Relaxed structures: Cs2NaInCl6

In Cs2NaInCl6, every In atom was replaced by Al, Y or La. Each began in the structure of Cs2NaInCl6, and the atoms and the lattice relaxed within its symmetry.

Cs2NaAlCl6 (Fm-3m), relaxed in PBEsol (VASP):
{"group": "Fm-3m", "cell": {"a": 10.203}, "sites": [["Al", "4a", 0, 0, 0], ["Cl", "24e", 0, 0, 0.2287], ["Cs", "8c", 0.25, 0.25, 0.25], ["Na", "4b", 0, 0, 0.5]]}

Cs2NaAlCl6 (Fm-3m), relaxed in LAK (VASP):
{"group": "Fm-3m", "cell": {"a": 10.246}, "sites": [["Al", "4a", 0, 0, 0], ["Cl", "24e", 0, 0, 0.2292], ["Cs", "8c", 0.25, 0.25, 0.25], ["Na", "4b", 0, 0, 0.5]]}

Cs2NaAlCl6 (Fm-3m), relaxed in PBE (SIESTA):
{"group": "Fm-3m", "cell": {"a": 10.424}, "sites": [["Al", "4a", 0, 0, 0], ["Cl", "24e", 0, 0, 0.228], ["Cs", "8c", 0.25, 0.25, 0.25], ["Na", "4b", 0, 0, 0.5]]}

Cs2NaYCl6 (Fm-3m), relaxed in LAK (VASP):
{"group": "Fm-3m", "cell": {"a": 10.688}, "sites": [["Cl", "24e", 0, 0, 0.2468], ["Cs", "8c", 0.25, 0.25, 0.25], ["Na", "4b", 0, 0, 0.5], ["Y", "4a", 0, 0, 0]]}

Cs2NaYCl6 (Fm-3m), relaxed in PBE (SIESTA):
{"group": "Fm-3m", "cell": {"a": 10.856}, "sites": [["Cl", "24e", 0, 0, 0.2428], ["Cs", "8c", 0.25, 0.25, 0.25], ["Na", "4b", 0, 0, 0.5], ["Y", "4a", 0, 0, 0]]}

Cs2NaLaCl6 (Fm-3m), relaxed in PBEsol (VASP):
{"group": "Fm-3m", "cell": {"a": 10.906}, "sites": [["Cl", "24e", 0, 0, 0.2509], ["Cs", "8c", 0.25, 0.25, 0.25], ["La", "4a", 0, 0, 0], ["Na", "4b", 0, 0, 0.5]]}

Cs2NaLaCl6 (Fm-3m), relaxed in LAK (VASP):
{"group": "Fm-3m", "cell": {"a": 10.932}, "sites": [["Cl", "24e", 0, 0, 0.254], ["Cs", "8c", 0.25, 0.25, 0.25], ["La", "4a", 0, 0, 0], ["Na", "4b", 0, 0, 0.5]]}

Cs2NaLaCl6 (Fm-3m), relaxed in PBE (SIESTA):
{"group": "Fm-3m", "cell": {"a": 11.118}, "sites": [["Cl", "24e", 0, 0, 0.2499], ["Cs", "8c", 0.25, 0.25, 0.25], ["La", "4a", 0, 0, 0], ["Na", "4b", 0, 0, 0.5]]}

Cs2NaLaCl6 (Fm-3m), held on the lattice of Cs2NaInCl6, relaxed in PBEsol (VASP):
{"group": "Fm-3m", "cell": {"a": 10.495}, "sites": [["Cl", "24e", 0, 0, 0.2556], ["Cs", "8c", 0.25, 0.25, 0.25], ["La", "4a", 0, 0, 0], ["Na", "4b", 0, 0, 0.5]]}

Cs2NaLaCl6 (Fm-3m), held on the lattice of Cs2NaInCl6, relaxed in LAK (VASP):
{"group": "Fm-3m", "cell": {"a": 10.525}, "sites": [["Cl", "24e", 0, 0, 0.258], ["Cs", "8c", 0.25, 0.25, 0.25], ["La", "4a", 0, 0, 0], ["Na", "4b", 0, 0, 0.5]]}

Cs2NaLaCl6 (Fm-3m), held on the lattice of Cs2NaInCl6, relaxed in PBE (SIESTA):
{"group": "Fm-3m", "cell": {"a": 10.741}, "sites": [["Cl", "24e", 0, 0, 0.2542], ["Cs", "8c", 0.25, 0.25, 0.25], ["La", "4a", 0, 0, 0], ["Na", "4b", 0, 0, 0.5]]}
